Relaxed structures: Hf2WTiC4

Films of Hf2WTiC4 with (010) faces were cut to different thicknesses. Each has the bulk's composition, and bare surfaces. Indices refer to the conventional cell of the ordered crystal (C2/m). On the hexagonal axes of the simpler crystal in which Ti and W aren't told apart, (010) is of the type {11-20}. The in-plane lattice was held at the bulk's, and all atoms relaxed.

The (010) surface of Hf2WTiC4 (C2/m), 4.8 Å film, relaxed in PBE:
24
Lattice="5.499 0 0 -1.8614 10.3891 0 0 0 16.1759" pbc="T T F"
C 0.134 4.068 6.424
C 3.504 6.321 6.424
C 1.805 1.214 6.551
Hf 3.582 2.602 6.553
Hf 0.056 7.787 6.553
C 1.832 9.175 6.551
Ti 0 0 6.708
W 1.819 5.195 6.754
W 2.749 0 8.088
C 4.507 1.302 8.088
Hf 0.856 2.58 8.088
C 2.769 3.907 8.088
Ti -0.931 5.195 8.088
C 0.869 6.482 8.088
Hf 2.781 7.809 8.088
C -0.87 9.088 8.088
W 1.819 5.195 9.422
Ti 0 0 9.468
C 1.805 1.214 9.625
Hf 3.582 2.602 9.623
Hf 0.056 7.787 9.623
C 1.832 9.175 9.625
C 0.134 4.068 9.752
C 3.504 6.321 9.752

The (010) surface of Hf2WTiC4 (C2/m), 6.4 Å film, relaxed in PBE:
32
Lattice="5.499 0 0 -1.8614 10.3891 0 0 0 17.7638" pbc="T T F"
C 1.817 1.235 6.498
Hf 3.639 2.649 6.546
C 0.13 4.086 6.526
C 3.508 6.303 6.526
Hf -0.002 7.74 6.546
C 1.821 9.155 6.498
Ti 0 0 6.696
W 1.819 5.195 6.925
W 2.749 0 7.802
C 4.548 1.267 7.966
Hf 0.89 2.575 8.032
Ti -0.931 5.195 8.032
Hf 2.747 7.814 8.032
C -0.911 9.123 7.966
C 2.779 3.912 8.11
C 0.859 6.477 8.11
Ti 0 0 9.732
C 1.789 1.283 9.653
Hf 3.678 2.62 9.731
Hf -0.041 7.77 9.731
C 1.848 9.106 9.653
C 0.02 3.928 9.798
C 3.618 6.461 9.798
W 1.819 5.195 9.961
W 2.749 0 10.839
Ti -0.931 5.195 11.068
C 4.439 1.108 11.237
Hf 0.929 2.546 11.218
Hf 2.709 7.843 11.218
C -0.801 9.281 11.237
C 2.751 3.96 11.265
C 0.886 6.429 11.265

The (010) surface of Hf2WTiC4 (C2/m), 7.9 Å film, relaxed in PBE:
40
Lattice="5.499 0 0 -1.8614 10.3891 0 0 0 19.3517" pbc="T T F"
C 1.819 1.214 6.538
C 0.141 4.068 6.461
C 3.497 6.321 6.461
C 1.819 9.175 6.538
Hf 3.626 2.657 6.555
Hf 0.012 7.732 6.555
Ti 0 0 6.707
W 1.819 5.195 6.836
W 2.749 0 7.884
C 4.543 1.269 7.993
C -0.906 9.12 7.993
Hf 0.884 2.573 8.06
C 2.758 3.926 8.086
Ti -0.931 5.195 8.1
C 0.879 6.463 8.086
Hf 2.754 7.816 8.06
Ti 0 0 9.676
C 1.811 1.232 9.676
Hf 3.653 2.565 9.676
C -0.016 3.964 9.676
W 1.819 5.195 9.676
C 3.653 6.425 9.676
Hf -0.015 7.824 9.676
C 1.826 9.157 9.676
Hf 0.884 2.573 11.292
C 2.758 3.926 11.265
Ti -0.931 5.195 11.251
C 0.879 6.463 11.265
Hf 2.754 7.816 11.292
C 4.543 1.269 11.359
C -0.906 9.12 11.359
W 2.749 0 11.468
W 1.819 5.195 12.516
Ti 0 0 12.644
C 1.819 1.214 12.814
Hf 3.626 2.657 12.797
Hf 0.012 7.732 12.797
C 1.819 9.175 12.814
C 0.141 4.068 12.891
C 3.497 6.321 12.891
